Relaxed structures: CsRbTe

One point defect at a time was put into CsRbTe: Te vacancy; Cs vacancy. The perfect cell has 24 atoms. Its lattice was held, and the atoms relaxed.

CsRbTe (F-43m), relaxed in SOGGA (VASP):
{"group": "F-43m", "cell": {"a": 8.609}, "sites": [["Cs", "4a", 0, 0, 0], ["Rb", "4b", 0, 0, 0.5], ["Te", "4d", 0.25, 0.25, 0.75]]}

CsRbTe (F-43m), relaxed in LDA (VASP):
{"group": "F-43m", "cell": {"a": 8.476}, "sites": [["Cs", "4a", 0, 0, 0], ["Rb", "4b", 0, 0, 0.5], ["Te", "4d", 0.25, 0.25, 0.75]]}

CsRbTe (F-43m), relaxed in r2SCAN+D3(BJ)-ATM (our DFT code):
{"group": "F-43m", "cell": {"a": 8.715}, "sites": [["Cs", "4a", 0, 0, 0], ["Rb", "4b", 0, 0, 0.5], ["Te", "4d", 0.25, 0.25, 0.75]]}

CsRbTe (F-43m), relaxed in optB88-vdW (SIESTA):
{"group": "F-43m", "cell": {"a": 8.647}, "sites": [["Cs", "4a", 0, 0, 0], ["Rb", "4b", 0, 0, 0.5], ["Te", "4d", 0.25, 0.25, 0.75]]}

A neutral Te vacancy in CsRbTe (F-43m), 24-atom cell, relaxed in r2SCAN (our DFT code):
{"group": "F-43m", "cell": {"a": 17.554}, "sites": [["Cs", "16e", 0.1256, 0.1256, 0.6256], ["Cs", "16e", 0.1265, 0.1265, 0.1265], ["Rb", "16e", 0.1184, 0.1184, 0.8816], ["Rb", "16e", 0.1246, 0.1246, 0.3754], ["Te", "4c", 0.25, 0.25, 0.25], ["Te", "24f", 0, 0, 0.2501]]}

A neutral Te vacancy in CsRbTe (F-43m), 24-atom cell, relaxed in PBEsol (our DFT code):
{"group": "F-43m", "cell": {"a": 17.254}, "sites": [["Cs", "16e", 0.1254, 0.1254, 0.6254], ["Cs", "16e", 0.1265, 0.1265, 0.1265], ["Rb", "16e", 0.1186, 0.1186, 0.8814], ["Rb", "16e", 0.1246, 0.1246, 0.3754], ["Te", "4c", 0.25, 0.25, 0.25], ["Te", "24f", 0, 0, 0.2502]]}

A neutral Te vacancy in CsRbTe (F-43m), 24-atom cell, relaxed in SOGGA (VASP):
{"group": "F-43m", "cell": {"a": 17.218}, "sites": [["Cs", "16e", 0.1251, 0.1251, 0.6251], ["Cs", "16e", 0.1265, 0.1265, 0.1265], ["Rb", "16e", 0.1187, 0.1187, 0.8813], ["Rb", "16e", 0.1247, 0.1247, 0.3753], ["Te", "4c", 0.25, 0.25, 0.25], ["Te", "24f", 0, 0, 0.2502]]}

A neutral Te vacancy in CsRbTe (F-43m), 24-atom cell, relaxed in LDA (VASP):
{"group": "F-43m", "cell": {"a": 16.953}, "sites": [["Cs", "16e", 0.1263, 0.1263, 0.1263], ["Cs", "16e", 0.1265, 0.1265, 0.6265], ["Rb", "16e", 0.1187, 0.1187, 0.8813], ["Rb", "16e", 0.1244, 0.1244, 0.3756], ["Te", "4c", 0.25, 0.25, 0.25], ["Te", "24f", 0, 0, 0.2505]]}

A neutral Te vacancy in CsRbTe (F-43m), 24-atom cell, relaxed in r2SCAN+D3(BJ)-ATM (our DFT code):
{"group": "F-43m", "cell": {"a": 17.43}, "sites": [["Cs", "16e", 0.1262, 0.1262, 0.6262], ["Cs", "16e", 0.1265, 0.1265, 0.1265], ["Rb", "16e", 0.1188, 0.1188, 0.8812], ["Rb", "16e", 0.1244, 0.1244, 0.3756], ["Te", "4c", 0.25, 0.25, 0.25], ["Te", "24f", 0, 0, 0.2503]]}

A neutral Te vacancy in CsRbTe (F-43m), 24-atom cell, relaxed in optB88-vdW (SIESTA):
{"group": "F-43m", "cell": {"a": 17.295}, "sites": [["Cs", "16e", 0.1299, 0.1299, 0.1299], ["Cs", "16e", 0.1411, 0.1411, 0.6411], ["Rb", "16e", 0.1077, 0.1077, 0.8923], ["Rb", "16e", 0.1187, 0.1187, 0.3813], ["Te", "4c", 0.25, 0.25, 0.25], ["Te", "24f", 0, 0, 0.2516]]}

A neutral Cs vacancy in CsRbTe (F-43m), 24-atom cell, spin-polarized, relaxed in r2SCAN (our DFT code):
{"group": "F-43m", "cell": {"a": 17.554}, "sites": [["Cs", "4b", 0, 0, 0.5], ["Cs", "24g", 0.0004, 0.25, 0.75], ["Rb", "4c", 0.25, 0.25, 0.25], ["Rb", "4d", 0.25, 0.25, 0.75], ["Rb", "24f", 0, 0, 0.2374], ["Te", "16e", 0.1255, 0.1255, 0.6255], ["Te", "16e", 0.1281, 0.1281, 0.1281]]}

A neutral Cs vacancy in CsRbTe (F-43m), 24-atom cell, spin-polarized, relaxed in PBEsol (our DFT code):
{"group": "F-43m", "cell": {"a": 17.254}, "sites": [["Cs", "4b", 0, 0, 0.5], ["Cs", "24g", 0.0002, 0.25, 0.25], ["Rb", "4c", 0.25, 0.25, 0.25], ["Rb", "4d", 0.25, 0.25, 0.75], ["Rb", "24f", 0, 0, 0.2362], ["Te", "16e", 0.1256, 0.1256, 0.6256], ["Te", "16e", 0.1282, 0.1282, 0.1282]]}

A neutral Cs vacancy in CsRbTe (F-43m), 24-atom cell, spin-polarized, relaxed in SOGGA (VASP):
{"group": "F-43m", "cell": {"a": 17.218}, "sites": [["Cs", "4b", 0, 0, 0.5], ["Cs", "24g", 0.0003, 0.25, 0.25], ["Rb", "4c", 0.25, 0.25, 0.25], ["Rb", "4d", 0.25, 0.25, 0.75], ["Rb", "24f", 0, 0, 0.2366], ["Te", "16e", 0.1255, 0.1255, 0.6255], ["Te", "16e", 0.1282, 0.1282, 0.1282]]}

A neutral Cs vacancy in CsRbTe (F-43m), 24-atom cell, spin-polarized, relaxed in LDA (VASP):
{"group": "F-43m", "cell": {"a": 16.953}, "sites": [["Cs", "4b", 0, 0, 0.5], ["Cs", "24g", 0.0002, 0.25, 0.25], ["Rb", "4c", 0.25, 0.25, 0.25], ["Rb", "4d", 0.25, 0.25, 0.75], ["Rb", "24f", 0, 0, 0.2374], ["Te", "16e", 0.1253, 0.1253, 0.6253], ["Te", "16e", 0.1277, 0.1277, 0.1277]]}

A neutral Cs vacancy in CsRbTe (F-43m), 24-atom cell, spin-polarized, relaxed in r2SCAN+D3(BJ)-ATM (our DFT code):
{"group": "F-43m", "cell": {"a": 17.43}, "sites": [["Cs", "4b", 0, 0, 0.5], ["Cs", "24g", 0.0003, 0.25, 0.75], ["Rb", "4c", 0.25, 0.25, 0.25], ["Rb", "4d", 0.25, 0.25, 0.75], ["Rb", "24f", 0, 0, 0.2377], ["Te", "16e", 0.1253, 0.1253, 0.6253], ["Te", "16e", 0.1278, 0.1278, 0.1278]]}

A neutral Cs vacancy in CsRbTe (F-43m), 24-atom cell, spin-polarized, relaxed in optB88-vdW (SIESTA):
{"group": "F-43m", "cell": {"a": 17.295}, "sites": [["Cs", "4b", 0, 0, 0.5], ["Cs", "24g", 0.0002, 0.25, 0.25], ["Rb", "4c", 0.25, 0.25, 0.25], ["Rb", "4d", 0.25, 0.25, 0.75], ["Rb", "24f", 0, 0, 0.2369], ["Te", "16e", 0.1252, 0.1252, 0.6252], ["Te", "16e", 0.1272, 0.1272, 0.1272]]}
